Relaxed structures: MgSc4CdAl2

One point defect at a time was put into MgSc4CdAl2: Sc-on-Al antisite; Al-on-Cd antisite; Sc-on-Cd antisite. The perfect cell has 32 atoms. Its lattice was held, and the atoms relaxed.

A neutral Sc-on-Al antisite in MgSc4CdAl2 (R-3m), 32-atom cell, relaxed in LDA:
{"group": "R3m", "cell": {"a": 9.581, "c": 23.505}, "sites": [["Al", "3a", 0, 0, 0.245], ["Al", "9b", 0.1684, 0.3368, 0.0875], ["Al", "9b", 0.1685, 0.337, 0.5814], ["Cd", "3a", 0, 0, 0.9953], ["Cd", "9b", 0.1733, 0.3466, 0.3368], ["Mg", "3a", 0, 0, 0.4976], ["Mg", "9b", 0.0011, 0.5006, 0.4994], ["Sc", "3a", 0, 0, 0.1225], ["Sc", "3a", 0, 0, 0.3715], ["Sc", "3a", 0, 0, 0.6212], ["Sc", "3a", 0, 0, 0.7452], ["Sc", "3a", 0, 0, 0.8741], ["Sc", "9b", 0.0003, 0.5001, 0.1259], ["Sc", "9b", 0.0003, 0.5002, 0.8775], ["Sc", "9b", 0.1697, 0.3393, 0.9596], ["Sc", "9b", 0.1725, 0.345, 0.7077]]}

A neutral Al-on-Cd antisite in MgSc4CdAl2 (R-3m), 32-atom cell, relaxed in LDA:
{"group": "R-3m", "cell": {"a": 9.581, "c": 23.505}, "sites": [["Al", "3a", 0, 0, 0], ["Al", "6c", 0, 0, 0.2472], ["Al", "18h", 0.0014, 0.5007, 0.247], ["Cd", "9e", 0, 0.5, 0], ["Mg", "3b", 0, 0, 0.5], ["Mg", "9d", 0, 0.5, 0.5], ["Sc", "6c", 0, 0, 0.1224], ["Sc", "6c", 0, 0, 0.3739], ["Sc", "18h", 0.0002, 0.5001, 0.8763], ["Sc", "18h", 0.004, 0.502, 0.6266]]}

A neutral Sc-on-Cd antisite in MgSc4CdAl2 (R-3m), 32-atom cell, relaxed in LDA:
{"group": "R-3m", "cell": {"a": 9.581, "c": 23.505}, "sites": [["Al", "6c", 0, 0, 0.2474], ["Al", "18h", 0.0083, 0.5041, 0.7506], ["Cd", "9e", 0, 0.5, 0], ["Mg", "3b", 0, 0, 0.5], ["Mg", "9d", 0, 0.5, 0.5], ["Sc", "3a", 0, 0, 0], ["Sc", "6c", 0, 0, 0.1257], ["Sc", "6c", 0, 0, 0.3749], ["Sc", "18h", 0.003, 0.5015, 0.1242], ["Sc", "18h", 0.0041, 0.5021, 0.3744]]}
